Crystal record: Ba3Ta2CrO9 (C2/m)

The starting structure is that of Ba3CoNb2O9 (C2/m), with Co replaced by Cr, and Nb replaced by Ta.

VASP relaxed the atoms and the lattice in PBE+U, with PBE PAW potentials (O, Cr_pv, Ba_sv_GW, Ta_pv), a 520 eV cutoff, Gaussian smearing of 0.05 eV, U = 3.7 eV on Cr d and 5×5×3 k-points along the computed cell's own vectors. r2SCAN was run once at that geometry, with no U, from the same starting spins. Its potential for Cr has the 3p shell in the core. The spins are collinear and spin–orbit coupling is left out, so no moment has an orbital part. An atom's moment is the part within a sphere round it, so the atoms' moments needn't add up to the cell's. In a test, such moments on V to Ni lay typically 0.2 to 0.4 μB from measured ordered moments.

Computing times, on virtual CPUs of a shared Intel Xeon server
Method | k-points | Work | Runs | Total CPU time
PBE+U (VASP) | 5×5×3 | 1 cell of 15 atoms, relaxed | 2 | 20 min
r2SCAN (VASP) | 5×5×3 | 1 cell of 15 atoms, fixed geometry | 1 | 42 min
A total includes any relaxation, mostly from another method's geometry, and further runs for band edges, spin states, other properties or references, whose cells and meshes can differ.

A machine-learned potential finds that the relaxed structure, once disturbed, distorts and gains about 6 meV per atom or more. The PBE+U formation energy is against the pure elements, each relaxed by the same method but with no U on Cr. It includes the fitted corrections of Wang et al. (2021) that the Materials Project uses: −0.687 eV for each O and −1.999 eV for each Cr. In a test on known compounds, such values lay typically 0.05 eV per atom from measured enthalpies, and over 0.18 in one case of ten. It doesn't show whether the crystal is stable against other compounds.

Property | Method and value
Net spin moment of the 15-atom cell | PBE+U gives 4.00 μB, r2SCAN gives 4.00 μB
Formation energy | PBE+U gives −3.280 eV/atom
Volume | PBE+U gives 14.33 Å³ per atom

In PBE+U the state given has parallel spins, and a gap at the computed k-points. Its spins started with sizes of 4 μB on Cr. The crystal was relaxed from a start with parallel spins. No other order was tried, so the true one is left open. The relaxation kept the symmetry of the atoms and their starting spins. Any distortions of under 0.02 Å were then averaged out.

The crystal is monoclinic, C2/m (No. 12), with a = 10.071 Å, b = 5.912 Å, c = 7.225 Å, β = 91.9°. These and the sites are of the conventional cell, and the computed one has 15 atoms.

Element | Site | Position | Spin moment in PBE+U (μB) | Spin moment in r2SCAN (μB)
O | 4e | 1/4, 1/4, 0 | 0.00 | 0.00
O | 2b | 0, 1/2, 0 | 0.00 | 0.00
O | 8j | 0.0931, 0.2631, 0.3202 | 0.01 | 0.01
O | 4i | 0.1645, 0, 0.6789 | −0.01 | −0.01
Cr | 2c | 0, 0, 1/2 | 3.68 | 3.64
Ba | 2a | 0, 0, 0 | 0.00 | 0.00
Ba | 4i | 0.3348, 0, 0.3372 | 0.00 | 0.00
Ta | 4i | 0.6695, 0, 0.1730 | 0.04 | 0.06